Crystal record: Mn2GeI6 (C2/m)

Mn2GeI6 was derived from Mn2GeBr6 (C2/m) by replacing Br by I.

How was it computed?
r2SCAN+rVV10: meta-GGA DFT (our DFT code), gave the structure
HSE06: hybrid DFT (VASP), at the r2SCAN+rVV10 geometry
rVV10: plane-wave DFT (our DFT code), relaxed for itself

Computing times, on virtual CPUs of a shared AMD EPYC server
Method | k-points | One run
r2SCAN+rVV10 (our DFT code) | 6×3×6 | 2.3 min on 2 CPUs
r2SCAN+rVV10 (VASP) | 6×3×6 | not given
rVV10 (our DFT code) | 6×3×6 | 80 s on 2 CPUs
MVS (VASP) | 6×3×6 | not given
r2SCAN (VASP) | 6×3×6 | not given
HISS (our DFT code) | 4×2×4 | 62 s on 6 CPUs
HSE06 (VASP) | 4×2×4 | not given
PBEsol+DMFT (w2dynamics) | 8×4×8 | not given
One run is the wall time to compute the 9-atom cell from scratch, at fixed geometry with those k-points, plus any analysis of its bands, orbitals and charges, which differs between methods. Semilocal runs correct the energies, forces and stresses of HISS (our DFT code) for a coarse k-mesh, and a single run's time leaves them out. DMFT's k-points and times are for primitive cells, which can have fewer atoms, and one run covers its bands and all the iterations of its loop.

Spin-orbit coupling is left out of the properties listed below, though the crystal holds I. The formation energy's elemental references include the I2 molecule and antiferromagnetic fcc Mn. Bulk Mn2GeI6 was computed with parallel spins. At its relaxed geometry under rVV10, the lower of two antiparallel starts ends within 15 meV per magnetic atom, so the true order is left open.

Where are the atoms?
data_Mn2GeI6
_symmetry_space_group_name_H-M 'C2/m'
_symmetry_Int_Tables_number 12
_cell_length_a 18.219
_cell_length_b 4.15
_cell_length_c 8.403
_cell_angle_alpha 90
_cell_angle_beta 103.78
_cell_angle_gamma 90
loop_
_atom_site_label
_atom_site_fract_x
_atom_site_fract_y
_atom_site_fract_z
Mn1 0.333 0 0.6653
Ge1 0 0 0
I1 0.1686 0 0.0931
I2 0.169 0 0.5782
I3 0.5032 0 0.2567

What is known of its stability?
At 0 K, rVV10 finds no imaginary vibration at the zone centre.

What does the calculation predict?
Band gap (eV): r2SCAN+rVV10 gives 2.02, HSE06 gives 2.98, rVV10 gives 1.12
Formation energy (eV/atom): r2SCAN+rVV10 gives −0.928, rVV10 gives −0.721
Spin moment per atom (μB): r2SCAN+rVV10 gives 1.11, HSE06 gives 1.11, rVV10 gives 1.11
Volume per atom (Å³): r2SCAN+rVV10 gives 34.28, rVV10 gives 34.72
Bulk modulus (GPa): rVV10 gives 21

In r2SCAN+rVV10 the valence edge is mainly I p; the conduction edge is mainly Mn d. Dynamical mean-field theory (PBEsol+DMFT in w2dynamics; U = 6.8 eV and J = 0.76 eV on Mn d; a static U of 3 eV on I p) describes the paramagnet at 600 K. Such results depend on U and J, and a gap is typically 0.6 eV off. The paramagnet is an insulator, whose states are 16% Mn d just below the gap and 0% just above. It has a gap of about 2.9 eV and unscreened d moments of up to 4.9 μB.